Relaxed structures: Cu2ZnSnS4

Hydrostatic pressure was applied to Cu2ZnSnS4. The atoms and the lattice relaxed at each pressure.

Cu2ZnSnS4 (I-4), at 4 GPa, relaxed in HSE06 (VASP):
{"group": "I-4", "cell": {"a": 5.356, "c": 10.704}, "sites": [["Cu", "2a", 0, 0, 0], ["Cu", "2d", 0, 0.5, 0.75], ["S", "8g", 0.2392, 0.7439, 0.8784], ["Sn", "2c", 0, 0.5, 0.25], ["Zn", "2b", 0, 0, 0.5]]}

Cu2ZnSnS4 (I-4), at 4 GPa, relaxed in PBEsol (VASP):
{"group": "I-4", "cell": {"a": 5.296, "c": 10.602}, "sites": [["Cu", "2a", 0, 0, 0], ["Cu", "2d", 0, 0.5, 0.75], ["S", "8g", 0.2311, 0.7398, 0.8802], ["Sn", "2c", 0, 0.5, 0.25], ["Zn", "2b", 0, 0, 0.5]]}

Cu2ZnSnS4 (I-4), at 4 GPa, relaxed in r2SCAN (VASP):
{"group": "I-4", "cell": {"a": 5.329, "c": 10.66}, "sites": [["Cu", "2a", 0, 0, 0], ["Cu", "2d", 0, 0.5, 0.75], ["S", "8g", 0.2344, 0.7412, 0.8795], ["Sn", "2c", 0, 0.5, 0.25], ["Zn", "2b", 0, 0, 0.5]]}

Cu2ZnSnS4 (I-4), at 8 GPa, relaxed in HSE06 (VASP):
{"group": "I-4", "cell": {"a": 5.282, "c": 10.568}, "sites": [["Cu", "2a", 0, 0, 0], ["Cu", "2d", 0, 0.5, 0.75], ["S", "8g", 0.2374, 0.7429, 0.8788], ["Sn", "2c", 0, 0.5, 0.25], ["Zn", "2b", 0, 0, 0.5]]}

Cu2ZnSnS4 (I-4), at 8 GPa, relaxed in PBEsol (VASP):
{"group": "I-4", "cell": {"a": 5.23, "c": 10.472}, "sites": [["Cu", "2a", 0, 0, 0], ["Cu", "2d", 0, 0.5, 0.75], ["S", "8g", 0.2304, 0.7391, 0.8805], ["Sn", "2c", 0, 0.5, 0.25], ["Zn", "2b", 0, 0, 0.5]]}

Cu2ZnSnS4 (I-4), at 8 GPa, relaxed in r2SCAN (VASP):
{"group": "I-4", "cell": {"a": 5.26, "c": 10.53}, "sites": [["Cu", "2a", 0, 0, 0], ["Cu", "2d", 0, 0.5, 0.75], ["S", "8g", 0.2332, 0.7404, 0.8798], ["Sn", "2c", 0, 0.5, 0.25], ["Zn", "2b", 0, 0, 0.5]]}

Cu2ZnSnS4 (I-4), at 16 GPa, relaxed in HSE06 (VASP):
{"group": "I-4", "cell": {"a": 5.161, "c": 10.373}, "sites": [["Cu", "2a", 0, 0, 0], ["Cu", "2d", 0, 0.5, 0.75], ["S", "8g", 0.2348, 0.7411, 0.8794], ["Sn", "2c", 0, 0.5, 0.25], ["Zn", "2b", 0, 0, 0.5]]}

Cu2ZnSnS4 (I-4), at 16 GPa, relaxed in PBEsol (VASP):
{"group": "I-4", "cell": {"a": 5.124, "c": 10.271}, "sites": [["Cu", "2a", 0, 0, 0], ["Cu", "2d", 0, 0.5, 0.75], ["S", "8g", 0.2294, 0.738, 0.8809], ["Sn", "2c", 0, 0.5, 0.25], ["Zn", "2b", 0, 0, 0.5]]}

Cu2ZnSnS4 (I-4), at 16 GPa, relaxed in r2SCAN (VASP):
{"group": "I-4", "cell": {"a": 5.15, "c": 10.326}, "sites": [["Cu", "2a", 0, 0, 0], ["Cu", "2d", 0, 0.5, 0.75], ["S", "8g", 0.2316, 0.7392, 0.8803], ["Sn", "2c", 0, 0.5, 0.25], ["Zn", "2b", 0, 0, 0.5]]}
